Relaxed structures: MoN2

In MoN2, one Mo atom in 12 was replaced by V, Cr or W. All runs used one cell of 36 atoms, in which the atoms and the lattice relaxed.

MoN2 (P-6m2), relaxed in r2SCAN+rVV10:
{"group": "P-6m2", "cell": {"a": 2.899, "c": 3.874}, "sites": [["Mo", "1a", 0, 0, 0], ["N", "2i", "2/3", "1/3", 0.3206]]}

V substituting for Mo in MoN2 (P-6m2), 1 in 12, relaxed in r2SCAN:
{"group": "R32", "cell": {"a": 10.034, "c": 11.6}, "sites": [["Mo", "6c", 0, 0, 0.3329], ["Mo", "9d", 0, 0.4997, 0], ["Mo", "18f", 0.0008, 0.5006, 0.6663], ["N", "18f", 0.0001, 0.6664, 0.7739], ["N", "18f", 0.0001, 0.1627, 0.1054], ["N", "18f", 0.0003, 0.1665, 0.7755], ["N", "18f", 0.0004, 0.1671, 0.5596], ["V", "3a", 0, 0, 0]]}

V substituting for Mo in MoN2 (P-6m2), 1 in 12, relaxed in PBEsol:
{"group": "R32", "cell": {"a": 9.959, "c": 11.591}, "sites": [["Mo", "6c", 0, 0, 0.3329], ["Mo", "9d", 0, 0.4997, 0], ["Mo", "18f", 0.0008, 0.5006, 0.6663], ["N", "18f", 0.0001, 0.6664, 0.774], ["N", "18f", 0.0001, 0.1626, 0.1055], ["N", "18f", 0.0003, 0.1665, 0.7756], ["N", "18f", 0.0004, 0.1671, 0.5595], ["V", "3a", 0, 0, 0]]}

V substituting for Mo in MoN2 (P-6m2), 1 in 12, relaxed in r2SCAN+rVV10:
{"group": "R32", "cell": {"a": 10.009, "c": 11.594}, "sites": [["Mo", "6c", 0, 0, 0.3329], ["Mo", "9d", 0, 0.4997, 0], ["Mo", "18f", 0.0008, 0.5007, 0.6663], ["N", "18f", 0.0001, 0.6664, 0.7739], ["N", "18f", 0.0001, 0.1625, 0.1054], ["N", "18f", 0.0003, 0.1665, 0.7756], ["N", "18f", 0.0004, 0.1671, 0.5596], ["V", "3a", 0, 0, 0]]}

Cr substituting for Mo in MoN2 (P-6m2), 1 in 12, relaxed in r2SCAN:
{"group": "R32", "cell": {"a": 10.019, "c": 11.582}, "sites": [["Cr", "3a", 0, 0, 0], ["Mo", "6c", 0, 0, 0.3328], ["Mo", "9d", 0, 0.4999, 0], ["Mo", "18f", 0.0017, 0.5013, 0.6662], ["N", "18f", 0, 0.162, 0.1046], ["N", "18f", 0.0002, 0.6663, 0.7736], ["N", "18f", 0.0003, 0.1657, 0.7755], ["N", "18f", 0.0003, 0.1672, 0.56]]}

Cr substituting for Mo in MoN2 (P-6m2), 1 in 12, relaxed in PBEsol:
{"group": "R32", "cell": {"a": 9.946, "c": 11.572}, "sites": [["Cr", "3a", 0, 0, 0], ["Mo", "6c", 0, 0, 0.3329], ["Mo", "9d", 0, 0.4999, 0], ["Mo", "18f", 0.0017, 0.5013, 0.6662], ["N", "18f", 0.0001, 0.1617, 0.1047], ["N", "18f", 0.0001, 0.6663, 0.7737], ["N", "18f", 0.0003, 0.1656, 0.7757], ["N", "18f", 0.0004, 0.1673, 0.5599]]}

Cr substituting for Mo in MoN2 (P-6m2), 1 in 12, relaxed in r2SCAN+rVV10:
{"group": "R32", "cell": {"a": 9.994, "c": 11.577}, "sites": [["Cr", "3a", 0, 0, 0], ["Mo", "6c", 0, 0, 0.3328], ["Mo", "9d", 0, 0.4999, 0], ["Mo", "18f", 0.0017, 0.5013, 0.6662], ["N", "18f", 0, 0.1619, 0.1046], ["N", "18f", 0.0002, 0.6663, 0.7736], ["N", "18f", 0.0003, 0.1657, 0.7756], ["N", "18f", 0.0003, 0.1672, 0.56]]}

W substituting for Mo in MoN2 (P-6m2), 1 in 12, relaxed in r2SCAN:
{"group": "R32", "cell": {"a": 10.068, "c": 11.631}, "sites": [["Mo", "6c", 0, 0, 0.3335], ["Mo", "9d", 0, 0.4997, 0], ["Mo", "18f", 0.0002, 0.5004, 0.3334], ["N", "18f", 0, 0.1655, 0.8934], ["N", "18f", 0.0001, 0.6664, 0.1069], ["N", "18f", 0.0001, 0.1668, 0.5598], ["N", "18f", 0.0001, 0.1665, 0.7733], ["W", "3a", 0, 0, 0]]}

W substituting for Mo in MoN2 (P-6m2), 1 in 12, relaxed in PBEsol:
{"group": "R32", "cell": {"a": 9.996, "c": 11.622}, "sites": [["Mo", "6c", 0, 0, 0.3335], ["Mo", "9d", 0, 0.4998, 0], ["Mo", "18f", 0.0003, 0.5004, 0.3334], ["N", "18f", 0, 0.1658, 0.1068], ["N", "18f", 0.0001, 0.1666, 0.7735], ["N", "18f", 0.0001, 0.6665, 0.107], ["N", "18f", 0.0001, 0.1668, 0.5597], ["W", "3a", 0, 0, 0]]}

W substituting for Mo in MoN2 (P-6m2), 1 in 12, relaxed in r2SCAN+rVV10:
{"group": "R32", "cell": {"a": 10.044, "c": 11.626}, "sites": [["Mo", "6c", 0, 0, 0.3335], ["Mo", "9d", 0, 0.4997, 0], ["Mo", "18f", 0.0002, 0.5004, 0.3334], ["N", "18f", 0, 0.1656, 0.1067], ["N", "18f", 0.0001, 0.6664, 0.1069], ["N", "18f", 0.0001, 0.1665, 0.7734], ["N", "18f", 0.0001, 0.1668, 0.5598], ["W", "3a", 0, 0, 0]]}
